Crystal record: B3As2N (Cmc21)

B3As2N was derived from BAs (P63mc) by replacing 33.3% of the As by N in an ordered pattern.

The DFT code relaxed the cell in PBEsol, with the DFT code's soft PAW datasets, plane waves to 420 eV, Gaussian smearing of 0.02 eV.

Computing times, on virtual CPUs of a shared Intel Xeon (Granite Rapids) server
Method | k-points | Work | Runs | Total CPU time
PBEsol | 4×5×5 | 5 cells of 12 atoms, relaxed, some with phonons, elastic constants and permittivity | 164 | 79 min
This crystal was computed as one of a series. A total includes any relaxation, mostly from another method's geometry, and further runs for band edges, spin states, other properties or references, whose cells and meshes can differ.

In PBEsol, the conduction edge lies off the points of symmetry and was only roughly located, which at times puts the electron mass 10% or more off. In PBEsol, the valence edge lies off the points of symmetry and was only roughly located, which at times puts the hole mass 10% or more off.

Property | PBEsol
Band gap (eV) | 1.63
Formation energy (eV/atom) | −0.143
Volume per atom (Å³) | 10.52
Mean static permittivity | 10.4
Bulk modulus (GPa) | 187
Harmonic-mean electron mass (m_e) | 0.361
Harmonic-mean hole mass (m_e) | 0.41
Mean electronic permittivity | 9.38
Shear modulus (GPa) | 170
Debye temperature from elasticity (K) | 856

In PBEsol the gap is indirect; the valence edge is mainly B p and As p; the conduction edge is mainly B p and B s. The tight-binding model GFN1-xTB disagrees on the band gap, giving 2.85 eV.

At 0 K, PBEsol finds no imaginary vibration at the zone centre. Its PBEsol energy of mixing from BAs and BN in the P63mc structure is +321 meV/atom.

The crystal is orthorhombic, Cmc21 (No. 36), with a = 9.310 Å, b = 5.336 Å, c = 5.084 Å. Its sites are B 8b (0.363, 0.288, 0.401), 4a (0, 0.379, 0.328); As 8b (0.339, 0.338, 0.002); N 4a (0, 0.638, 0.492).